Relaxed structures: ZnS

In ZnS, one Zn atom in 16 (site 1 of 2) was replaced by Be or W. All runs used one cell of 32 atoms, in which the atoms and the lattice relaxed.

ZnS (P63mc), relaxed in r2SCAN+SOC:
{"group": "P6_3mc", "cell": {"a": 3.808, "c": 12.467}, "sites": [["S", "2a", 0, 0, 0.3128], ["S", "2b", "1/3", "2/3", 0.0624], ["Zn", "2a", 0, 0, 0.4999], ["Zn", "2b", "1/3", "2/3", 0.2499]]}

Be substituting for Zn (site 1 of 2) in ZnS (P63mc), 1 in 16, relaxed in HSE06:
{"group": "P3m1", "cell": {"a": 7.62, "c": 12.46}, "sites": [["Be", "1a", 0, 0, 0.0003], ["S", "1a", 0, 0, 0.1725], ["S", "1a", 0, 0, 0.6863], ["S", "1b", "1/3", "2/3", 0.9377], ["S", "1c", "2/3", "1/3", 0.4383], ["S", "3d", 0.1664, 0.3327, 0.4354], ["S", "3d", 0.3122, 0.1561, 0.9431], ["S", "3d", 0.5004, 0.0009, 0.187], ["S", "3d", 0.5009, 0.0017, 0.6893], ["Zn", "1a", 0, 0, 0.4991], ["Zn", "1b", "1/3", "2/3", 0.7501], ["Zn", "1c", "2/3", "1/3", 0.2507], ["Zn", "3d", 0.0004, 0.5002, 0.5004], ["Zn", "3d", 0.1648, 0.3295, 0.2463], ["Zn", "3d", 0.3296, 0.1648, 0.754], ["Zn", "3d", 0.5004, 0.0008, 0.9995]]}

Be substituting for Zn (site 1 of 2) in ZnS (P63mc), 1 in 16, relaxed in PBEsol:
{"group": "P3m1", "cell": {"a": 7.525, "c": 12.317}, "sites": [["Be", "1a", 0, 0, 0.0002], ["S", "1a", 0, 0, 0.1733], ["S", "1a", 0, 0, 0.6862], ["S", "1b", "1/3", "2/3", 0.9376], ["S", "1c", "2/3", "1/3", 0.4382], ["S", "3d", 0.1664, 0.3328, 0.4355], ["S", "3d", 0.3136, 0.1568, 0.9427], ["S", "3d", 0.5004, 0.0008, 0.1869], ["S", "3d", 0.5008, 0.0017, 0.689], ["Zn", "1a", 0, 0, 0.4993], ["Zn", "1b", "1/3", "2/3", 0.7501], ["Zn", "1c", "2/3", "1/3", 0.2506], ["Zn", "3d", 0.0003, 0.5002, 0.5006], ["Zn", "3d", 0.1647, 0.3295, 0.2467], ["Zn", "3d", 0.33, 0.165, 0.7538], ["Zn", "3d", 0.5006, 0.0011, 0.9996]]}

Be substituting for Zn (site 1 of 2) in ZnS (P63mc), 1 in 16, relaxed in r2SCAN:
{"group": "P3m1", "cell": {"a": 7.572, "c": 12.393}, "sites": [["Be", "1a", 0, 0, 0.0004], ["S", "1a", 0, 0, 0.1735], ["S", "1a", 0, 0, 0.6862], ["S", "1b", "1/3", "2/3", 0.9377], ["S", "1c", "2/3", "1/3", 0.4382], ["S", "3d", 0.1664, 0.3328, 0.4355], ["S", "3d", 0.3139, 0.1569, 0.9426], ["S", "3d", 0.5004, 0.0008, 0.187], ["S", "3d", 0.5008, 0.0015, 0.689], ["Zn", "1a", 0, 0, 0.4993], ["Zn", "1b", "1/3", "2/3", 0.7502], ["Zn", "1c", "2/3", "1/3", 0.2507], ["Zn", "3d", 0.0003, 0.5002, 0.5005], ["Zn", "3d", 0.1648, 0.3297, 0.2467], ["Zn", "3d", 0.33, 0.165, 0.7536], ["Zn", "3d", 0.5005, 0.001, 0.9997]]}

Be substituting for Zn (site 1 of 2) in ZnS (P63mc), 1 in 16, relaxed in r2SCAN+SOC:
{"group": "P3m1", "cell": {"a": 7.571, "c": 12.392}, "sites": [["Be", "1a", 0, 0, 0.0004], ["S", "1a", 0, 0, 0.1735], ["S", "1a", 0, 0, 0.6862], ["S", "1b", "1/3", "2/3", 0.9377], ["S", "1c", "2/3", "1/3", 0.4382], ["S", "3d", 0.1664, 0.3328, 0.4355], ["S", "3d", 0.3139, 0.1569, 0.9426], ["S", "3d", 0.5004, 0.0008, 0.187], ["S", "3d", 0.5008, 0.0015, 0.689], ["Zn", "1a", 0, 0, 0.4993], ["Zn", "1b", "1/3", "2/3", 0.7502], ["Zn", "1c", "2/3", "1/3", 0.2507], ["Zn", "3d", 0.0003, 0.5002, 0.5005], ["Zn", "3d", 0.1648, 0.3297, 0.2467], ["Zn", "3d", 0.33, 0.165, 0.7536], ["Zn", "3d", 0.5005, 0.001, 0.9997]]}

W substituting for Zn (site 1 of 2) in ZnS (P63mc), 1 in 16, relaxed in HSE06:
{"group": "P3m1", "cell": {"a": 7.684, "c": 12.556}, "sites": [["S", "1a", 0, 0, 0.1854], ["S", "1a", 0, 0, 0.6883], ["S", "1b", "1/3", "2/3", 0.9381], ["S", "1c", "2/3", "1/3", 0.4376], ["S", "3d", 0.0002, 0.5001, 0.1878], ["S", "3d", 0.0008, 0.5004, 0.687], ["S", "3d", 0.1665, 0.3329, 0.4382], ["S", "3d", 0.3329, 0.1665, 0.9374], ["W", "1a", 0, 0, 0.9981], ["Zn", "1a", 0, 0, 0.5008], ["Zn", "1b", "1/3", "2/3", 0.7508], ["Zn", "1c", "2/3", "1/3", 0.2497], ["Zn", "3d", 0.0001, 0.5001, 0.0006], ["Zn", "3d", 0.1667, 0.3334, 0.2509], ["Zn", "3d", 0.3351, 0.1675, 0.7488], ["Zn", "3d", 0.5, 0.0001, 0.4997]]}

W substituting for Zn (site 1 of 2) in ZnS (P63mc), 1 in 16, relaxed in PBEsol:
{"group": "P3m1", "cell": {"a": 7.587, "c": 12.408}, "sites": [["S", "1a", 0, 0, 0.1846], ["S", "1a", 0, 0, 0.688], ["S", "1b", "1/3", "2/3", 0.938], ["S", "1c", "2/3", "1/3", 0.4377], ["S", "3d", 0, 0.5, 0.1876], ["S", "3d", 0.001, 0.5005, 0.6871], ["S", "3d", 0.1665, 0.3329, 0.4383], ["S", "3d", 0.3312, 0.1656, 0.9375], ["W", "1a", 0, 0, 0.9979], ["Zn", "1a", 0, 0, 0.5007], ["Zn", "1b", "1/3", "2/3", 0.7509], ["Zn", "1c", "2/3", "1/3", 0.2499], ["Zn", "3d", 0.0007, 0.5003, 0.0009], ["Zn", "3d", 0.1671, 0.3342, 0.251], ["Zn", "3d", 0.3348, 0.1674, 0.7484], ["Zn", "3d", 0.5001, 0.0001, 0.5]]}

W substituting for Zn (site 1 of 2) in ZnS (P63mc), 1 in 16, relaxed in r2SCAN:
{"group": "P3m1", "cell": {"a": 7.632, "c": 12.483}, "sites": [["S", "1a", 0, 0, 0.1854], ["S", "1a", 0, 0, 0.6882], ["S", "1b", "1/3", "2/3", 0.9381], ["S", "1c", "2/3", "1/3", 0.4376], ["S", "3d", 0.0003, 0.5001, 0.1876], ["S", "3d", 0.001, 0.5005, 0.6869], ["S", "3d", 0.1665, 0.3329, 0.4383], ["S", "3d", 0.3332, 0.1666, 0.9372], ["W", "1a", 0, 0, 0.9979], ["Zn", "1a", 0, 0, 0.501], ["Zn", "1b", "1/3", "2/3", 0.7509], ["Zn", "1c", "2/3", "1/3", 0.2497], ["Zn", "3d", 0.0001, 0.5001, 0.0008], ["Zn", "3d", 0.1668, 0.3335, 0.2511], ["Zn", "3d", 0.3353, 0.1676, 0.7487], ["Zn", "3d", 0.5, 0.0001, 0.4998]]}

W substituting for Zn (site 1 of 2) in ZnS (P63mc), 1 in 16, relaxed in r2SCAN+SOC:
{"group": "P3m1", "cell": {"a": 7.633, "c": 12.484}, "sites": [["S", "1a", 0, 0, 0.1857], ["S", "1a", 0, 0, 0.6883], ["S", "1b", "1/3", "2/3", 0.938], ["S", "1c", "2/3", "1/3", 0.4376], ["S", "3d", 0.0003, 0.5001, 0.1877], ["S", "3d", 0.001, 0.5005, 0.6869], ["S", "3d", 0.1665, 0.3329, 0.4383], ["S", "3d", 0.3338, 0.1669, 0.9371], ["W", "1a", 0, 0, 0.9978], ["Zn", "1a", 0, 0, 0.501], ["Zn", "1b", "1/3", "2/3", 0.7509], ["Zn", "1c", "2/3", "1/3", 0.2497], ["Zn", "3d", 0.0002, 0.5001, 0.0008], ["Zn", "3d", 0.1668, 0.3336, 0.2511], ["Zn", "3d", 0.3354, 0.1677, 0.7486], ["Zn", "3d", 0.5, 0.0001, 0.4998]]}
